V3WSi2 (Fmm2)

V3WSi2 was derived from Ta3WSi2 (Fmm2; itself made from Ta2Si by substitution) by replacing Ta by V.

We optimised the atoms and lattice with plane-wave r2SCAN in our DFT code, keeping the symmetry. For comparison we relaxed it with the hybrid HSE06 (our DFT code).

Computing times, on virtual CPUs of a shared AMD EPYC server
Method | k-points | One run
r2SCAN (our DFT code) | 9×9×9 | 82 s on 1 CPU
TM (VASP) | 9×9×9 | not given
r2SCAN+SOC (our DFT code) | 9×9×9 | 3.2 min on 1 CPU
HSE12s (our DFT code) | 7×7×7 | 2.5 min on 2 CPUs
HSE06 (our DFT code) | 7×7×7 | 2.2 min on 2 CPUs
One run is the wall time to compute the 6-atom cell from scratch, at fixed geometry with those k-points, plus any analysis of its bands, orbitals and charges, which differs between methods.

The plasma energy is the unscreened one, from the bands' slopes on the Fermi surface, which was sampled on a fine grid of its own, and not on the k-mesh. It is not the plasmon's energy, which is shifted by transitions between bands. Among metals that have been measured, Drude fits to optical data mostly come within 10% of such values for simple and noble metals. They are up to about 40% lower for transition metals and their compounds, and lower still for strongly correlated ones. The mean over directions is a root mean square. Spin-orbit coupling can matter with W: in tests on metals with 5d elements, it lowered the plasma energy by 5% typically and 17% at most. The resistivity is only the part that phonons cause in a perfect, ordered crystal, by the Boltzmann equation with harmonic phonons and no thermal expansion. In tests, half of 74 compounds measured 1.1 to 2 times r2SCAN's value, or 1.2 to 2.1 times PBEsol's, in part from their defects. A quarter measured more, carbides often several times as much, and a few about a third less than was computed. Spin-orbit coupling is left out, and can matter with W: in tests with Ta, W, Re, Ir and Pt, leaving it out put the resistivity 4 to 36% low. With a mean free path under about 3 nm a real metal's resistivity begins to saturate. That is left out, and may be why PBEsol puts titanium's and vanadium's about 25% high. Vanadium's is 60% high in r2SCAN, which makes its coupling too strong. The mean over directions is the inverse of the mean conductivity, and is near a polycrystal's value. HSE06 tends to make a metal's bands too wide and its moments too large, so a GGA is often nearer to measurement.

Property | r2SCAN | HSE06
Formation energy (eV/atom) | −0.407 | −0.439
Volume per atom (Å³) | 13.45 | 13.32
Resistivity from phonons at 300 K (mean over directions), in μΩ cm | 76.6 | n/a
Drude plasma energy (mean over directions), in eV | 3.52 | n/a

It has no band gap in r2SCAN, and the states at the Fermi level are mainly V d. It has none in HSE12s or HSE06 either.

At 0 K, r2SCAN finds no imaginary vibration in a supercell of 48 atoms.

The crystal is orthorhombic (Fmm2). Its primitive cell in POSCAR format:
V3WSi2
1.0
0 4.0892 4.076
2.4215 0 4.076
2.4215 4.0892 0
Si V W
2 3 1
Direct
0.2532 0.2532 0.2468
0.7532 0.7532 0.7468
0.3426 0.6612 0.3388
0.837 0.837 0.163
0.6612 0.3426 0.6574
0.1528 0.1528 0.8472